Relaxed structures: InGaAlAs3

Films of InGaAlAs3 with (11-20) faces were cut to different thicknesses. Each has the bulk's composition, and bare surfaces. Indices refer to the conventional cell of the ordered crystal (P3m1). The in-plane lattice was held at the bulk's, and all atoms relaxed.

The (11-20) surface of InGaAlAs3 (P3m1), 10.4 Å film, relaxed in PBE (VASP):
30
Lattice="10.2118 0 0 0 7.2161 0 0 0 21.3304" pbc="T T F"
As 0.143 3.493 6.043
As 3.382 1.17 6.379
As 6.588 6.001 6.378
In 9.194 5.73 6.806
Ga 2.417 3.366 6.994
Al 5.703 0.955 7.119
In 9.47 2.523 8.405
As 0.209 0.074 8.518
Al 5.961 4.947 8.547
Ga 2.7 0.105 8.551
As 6.785 2.559 8.626
As 3.465 4.911 8.625
As 3.478 1.281 10.665
Al 5.991 1.315 10.665
As 0.155 3.648 10.665
Ga 2.643 3.68 10.665
As 6.706 6.107 10.665
In 9.401 6.116 10.665
As 6.785 2.559 12.705
As 3.465 4.911 12.706
As 0.209 0.074 12.813
Ga 2.7 0.105 12.78
Al 5.961 4.947 12.783
In 9.47 2.523 12.925
Al 5.703 0.955 14.211
Ga 2.417 3.366 14.336
In 9.194 5.73 14.525
As 3.382 1.17 14.952
As 6.588 6.001 14.953
As 0.143 3.493 15.287
